Relaxed structures: NaInTe2

In NaInTe2, every In atom was replaced by Al, Ga or Tl. Each began in the structure of NaInTe2, and the atoms and the lattice relaxed within its symmetry.

NaInTe2 (P-4m2), relaxed in PBEsol (VASP):
{"group": "P-4m2", "cell": {"a": 4.484, "c": 7.486}, "sites": [["In", "1c", 0.5, 0.5, 0.5], ["Na", "1a", 0, 0, 0], ["Te", "2g", 0, 0.5, 0.2756]]}

NaInTe2 (P-4m2), relaxed in r2SCAN (VASP):
{"group": "P-4m2", "cell": {"a": 4.526, "c": 7.46}, "sites": [["In", "1c", 0.5, 0.5, 0.5], ["Na", "1a", 0, 0, 0], ["Te", "2g", 0, 0.5, 0.2748]]}

NaInTe2 (P-4m2), relaxed in PBEsol+D3(BJ) (Quantum ESPRESSO):
{"group": "P-4m2", "cell": {"a": 4.411, "c": 7.371}, "sites": [["In", "1c", 0.5, 0.5, 0.5], ["Na", "1a", 0, 0, 0], ["Te", "2g", 0, 0.5, 0.2714]]}

NaAlTe2 (P-4m2), relaxed in PBEsol (VASP):
{"group": "P-4m2", "cell": {"a": 4.257, "c": 7.458}, "sites": [["Al", "1c", 0.5, 0.5, 0.5], ["Na", "1a", 0, 0, 0], ["Te", "2g", 0, 0.5, 0.2912]]}

NaAlTe2 (P-4m2), relaxed in r2SCAN (VASP):
{"group": "P-4m2", "cell": {"a": 4.286, "c": 7.427}, "sites": [["Al", "1c", 0.5, 0.5, 0.5], ["Na", "1a", 0, 0, 0], ["Te", "2g", 0, 0.5, 0.2914]]}

NaAlTe2 (P-4m2), relaxed in PBEsol+D3(BJ) (Quantum ESPRESSO):
{"group": "P-4m2", "cell": {"a": 4.191, "c": 7.359}, "sites": [["Al", "1c", 0.5, 0.5, 0.5], ["Na", "1a", 0, 0, 0], ["Te", "2g", 0, 0.5, 0.2878]]}

NaGaTe2 (P-4m2), relaxed in PBEsol+D3(BJ) (Quantum ESPRESSO):
{"group": "P-4m2", "cell": {"a": 4.189, "c": 7.345}, "sites": [["Ga", "1c", 0.5, 0.5, 0.5], ["Na", "1a", 0, 0, 0], ["Te", "2g", 0, 0.5, 0.2872]]}

NaTlTe2 (P-4m2), relaxed in HSE06 (VASP):
{"group": "P-4m2", "cell": {"a": 4.609, "c": 7.475}, "sites": [["Na", "1a", 0, 0, 0], ["Te", "2g", 0, 0.5, 0.2716], ["Tl", "1c", 0.5, 0.5, 0.5]]}

NaTlTe2 (P-4m2), relaxed in PBEsol (VASP):
{"group": "P-4m2", "cell": {"a": 4.585, "c": 7.442}, "sites": [["Na", "1a", 0, 0, 0], ["Te", "2g", 0, 0.5, 0.2696], ["Tl", "1c", 0.5, 0.5, 0.5]]}

NaTlTe2 (P-4m2), relaxed in r2SCAN (VASP):
{"group": "P-4m2", "cell": {"a": 4.631, "c": 7.424}, "sites": [["Na", "1a", 0, 0, 0], ["Te", "2g", 0, 0.5, 0.2683], ["Tl", "1c", 0.5, 0.5, 0.5]]}

NaTlTe2 (P-4m2), relaxed in PBEsol+D3(BJ) (Quantum ESPRESSO):
{"group": "P-4m2", "cell": {"a": 4.511, "c": 7.318}, "sites": [["Na", "1a", 0, 0, 0], ["Te", "2g", 0, 0.5, 0.2651], ["Tl", "1c", 0.5, 0.5, 0.5]]}

NaTlTe2 (P-4m2), held on the lattice of NaInTe2, relaxed in HSE06 (VASP):
{"group": "P-4m2", "cell": {"a": 4.519, "c": 7.501}, "sites": [["Na", "1a", 0, 0, 0], ["Te", "2g", 0, 0.5, 0.2699], ["Tl", "1c", 0.5, 0.5, 0.5]]}

NaTlTe2 (P-4m2), held on the lattice of NaInTe2, relaxed in PBEsol (VASP):
{"group": "P-4m2", "cell": {"a": 4.484, "c": 7.486}, "sites": [["Na", "1a", 0, 0, 0], ["Te", "2g", 0, 0.5, 0.268], ["Tl", "1c", 0.5, 0.5, 0.5]]}

NaTlTe2 (P-4m2), held on the lattice of NaInTe2, relaxed in r2SCAN (VASP):
{"group": "P-4m2", "cell": {"a": 4.526, "c": 7.461}, "sites": [["Na", "1a", 0, 0, 0], ["Te", "2g", 0, 0.5, 0.2666], ["Tl", "1c", 0.5, 0.5, 0.5]]}

NaTlTe2 (P-4m2), held on the lattice of NaInTe2, relaxed in PBEsol+D3(BJ) (Quantum ESPRESSO):
{"group": "P-4m2", "cell": {"a": 4.41, "c": 7.374}, "sites": [["Na", "1a", 0, 0, 0], ["Te", "2g", 0, 0.5, 0.2637], ["Tl", "1c", 0.5, 0.5, 0.5]]}
